Relaxed structures: Hf2Ti2CN3

One point defect at a time was put into Hf2Ti2CN3: N vacancy (next to 4 Hf and 2 Ti); Hf-on-Ti antisite. The perfect cell has 32 atoms. Its lattice was held, and the atoms relaxed.

A neutral N vacancy (next to 4 Hf and 2 Ti) in Hf2Ti2CN3 (P4/mmm), 32-atom cell, relaxed in r2SCAN (VASP):
{"group": "Immm", "cell": {"a": 8.826, "b": 8.826, "c": 8.865}, "sites": [["C", "8l", 0, 0.248, 0.2507], ["Hf", "4e", 0.25, 0, 0], ["Hf", "4f", 0.2453, 0.5, 0], ["Hf", "4g", 0, 0.251, 0], ["Hf", "4h", 0, 0.2553, 0.5], ["N", "2a", 0, 0, 0], ["N", "2b", 0, 0.5, 0.5], ["N", "2d", 0, 0.5, 0], ["N", "8m", 0.2495, 0, 0.2498], ["N", "8n", 0.2495, 0.25, 0.5], ["Ti", "4i", 0, 0, 0.2403], ["Ti", "4j", 0, 0.5, 0.2472], ["Ti", "8k", 0.25, 0.25, 0.25]]}

A neutral N vacancy (next to 4 Hf and 2 Ti) in Hf2Ti2CN3 (P4/mmm), 32-atom cell, relaxed in PBEsol (VASP):
{"group": "Immm", "cell": {"a": 8.774, "b": 8.774, "c": 8.805}, "sites": [["C", "8l", 0, 0.2522, 0.2492], ["Hf", "4e", 0.25, 0, 0], ["Hf", "4f", 0.2449, 0, 0.5], ["Hf", "4g", 0, 0.2443, 0], ["Hf", "4h", 0, 0.2488, 0.5], ["N", "2a", 0, 0, 0], ["N", "2b", 0, 0.5, 0.5], ["N", "2c", 0, 0, 0.5], ["N", "8m", 0.249, 0.5, 0.2499], ["N", "8n", 0.2491, 0.2504, 0], ["Ti", "4i", 0, 0, 0.2527], ["Ti", "4j", 0, 0.5, 0.2615], ["Ti", "8k", 0.25, 0.25, 0.25]]}

A neutral Hf-on-Ti antisite in Hf2Ti2CN3 (P4/mmm), 32-atom cell, relaxed in r2SCAN (VASP):
{"group": "Immm", "cell": {"a": 8.826, "b": 8.826, "c": 8.865}, "sites": [["C", "4e", 0.2497, 0.5, 0.5], ["C", "4f", 0.246, 0, 0.5], ["Hf", "2d", 0, 0.5, 0], ["Hf", "8l", 0, 0.2483, 0.252], ["Hf", "8m", 0.2483, 0, 0.2487], ["N", "4g", 0, 0.2481, 0], ["N", "4h", 0, 0.2504, 0.5], ["N", "4i", 0, 0, 0.2497], ["N", "4j", 0, 0.5, 0.2512], ["N", "8k", 0.25, 0.25, 0.25], ["Ti", "2a", 0, 0, 0], ["Ti", "2b", 0, 0.5, 0.5], ["Ti", "2c", 0, 0, 0.5], ["Ti", "8n", 0.2458, 0.2516, 0.5]]}

A neutral Hf-on-Ti antisite in Hf2Ti2CN3 (P4/mmm), 32-atom cell, relaxed in PBEsol (VASP):
{"group": "Immm", "cell": {"a": 8.774, "b": 8.774, "c": 8.805}, "sites": [["C", "4e", 0.2497, 0.5, 0.5], ["C", "4f", 0.2453, 0, 0.5], ["Hf", "2d", 0, 0.5, 0], ["Hf", "8l", 0, 0.2484, 0.2517], ["Hf", "8m", 0.2484, 0, 0.2489], ["N", "4g", 0, 0.2472, 0], ["N", "4h", 0, 0.2504, 0.5], ["N", "4i", 0, 0, 0.2497], ["N", "4j", 0, 0.5, 0.2523], ["N", "8k", 0.25, 0.25, 0.25], ["Ti", "2a", 0, 0, 0], ["Ti", "2b", 0, 0.5, 0.5], ["Ti", "2c", 0, 0, 0.5], ["Ti", "8n", 0.2459, 0.2514, 0.5]]}
